Gd5B8Ge2 (P4/mbm)

The starting structure is that of Y5B8Si2 (P4/mbm), with Y replaced by Gd, and Si replaced by Ge.

VASP relaxed the atoms and the lattice in PBE+U, with PBE PAW potentials (B, Ge_d, Gd), a 520 eV cutoff, Gaussian smearing of 0.1 eV, U = 6 eV on Gd f and 4×4×3 k-points along the computed cell's own vectors. The spins are collinear and spin–orbit coupling is left out, so no moment has an orbital part. An atom's moment is the part within a sphere round it, so the atoms' moments needn't add up to the cell's. In a test, a search of spin orders like the one below ended with antiparallel spins for three in four known antiferromagnets, and with parallel ones for seven in eight ferromagnets.

Computing times, on virtual CPUs of a shared Intel Xeon server
Method | k-points | Work | Runs | Total CPU time
PBE+U (VASP) | 4×4×3 | 1 cell of 30 atoms, relaxed | 4 | 27 h
A total includes any relaxation, mostly from another method's geometry, and further runs for band edges, spin states, other properties or references, whose cells and meshes can differ.

The PBE+U formation energy is against the pure elements, each relaxed by the same method, and has no fitted corrections. In a test on known compounds, such values lay typically 0.05 eV per atom from measured enthalpies, and over 0.18 in one case of ten. It doesn't show whether the crystal is stable against other compounds.

The crystal is tetragonal, P4/mbm (No. 127), with a = 7.320 Å, c = 8.309 Å. These and the sites are of the conventional cell, and the computed one has 30 atoms.

Element | Site | Position | Spin moment in PBE+U (μB)
B | 8i | 0.1717, 0.0394, 0 | −0.01
B | 4g | 0.4088, 0.0912, 0 | −0.03
B | 4e | 0, 0, 0.1572 | −0.03
Ge | 4h | 0.3811, 0.1189, 1/2 | −0.05
Gd | 8k | 0.1808, 0.3192, 0.2211 | 6.90
Gd | 2b | 0, 0, 1/2 | 6.96

Net spin moment of the 30-atom cell: PBE+U gives 71.55 μB
Formation energy: PBE+U gives −0.634 eV/atom
Volume: PBE+U gives 14.84 Å³ per atom

In PBE+U the state given has parallel spins, and no gap or one of under 0.1 eV. Its spins started with sizes of 7 μB on Gd. The crystal was first relaxed from a start with parallel spins, and two other patterns of signs were then tried at that geometry. The first state is the one given. The nearest other had antiparallel spins that don't cancel, with a net moment of 57.40 μB for this cell, and lay within 1 meV per atom of Gd of it, above or below. So small a difference leaves the true order open. The relaxation kept the symmetry of the atoms and their starting spins. Any distortions of under 0.02 Å were then averaged out.